Tetragonal SnGe7S2Se4Te2 from first principles

This crystal was built from Pb4SSe2Te (P4mm; itself made from Pb4SSe3 by substitution) by replacing Pb by Sn, then replacing 87.5% of the Sn by Ge in an ordered pattern.

PBEsol: plane-wave DFT (VASP), gave the structure
PET-OMat-S: machine-learned potential, relaxed for itself

Computing times, on virtual CPUs of a shared Intel Xeon server
Method | k-points | One run
PBEsol (VASP) | 4×4×4 | not given
r2SCAN (GPAW) | 4×4×4 | 31 min on 4 CPUs
rMS-RPBEl (VASP) | 4×4×4 | not given
r2SCANh (VASP) | 2×2×2 | not given
HSE06 (VASP) | 2×2×2 | not given
PET-OMat-S | n/a | under 1 s on 1 CPU
One run is the wall time to compute the 16-atom cell from scratch, at fixed geometry with those k-points, plus any analysis of its bands, orbitals and charges, which differs between methods.

A machine-learned potential finds that this structure, once disturbed, distorts and gains at least 20 meV per atom. The formation energy's elemental references include the S8 molecule.

Method | Formation energy (eV/atom) | Volume per atom (Å³)
PBEsol | −0.205 | 23.02
PET-OMat-S | −0.188 | 24.62

At 0 K, PET-OMat-S finds it unstable, with imaginary vibration at the zone centre (down to 127i cm⁻¹).

{"space_group": "I4mm (No. 107)", "abc_angstrom": [5.668, 5.668, 22.931], "angles": [90, 90, 90], "sites": [["S", "4b", 0, 0.5, 0.2549], ["Se", "2a", 0, 0, 0.1306], ["Se", "2a", 0, 0, 0.6233], ["Se", "4b", 0, 0.5, 0.0072], ["Te", "2a", 0, 0, 0.3783], ["Te", "2a", 0, 0, 0.8827], ["Ge", "4b", 0, 0.5, 0.1188], ["Ge", "2a", 0, 0, 0.0053], ["Ge", "2a", 0, 0, 0.5032], ["Ge", "4b", 0, 0.5, 0.3613], ["Ge", "2a", 0, 0, 0.2462], ["Sn", "2a", 0, 0, 0.7458]]}

Sn has 4 S at 2.84, 1 Se at 2.81 and 1 Te at 3.14 Å.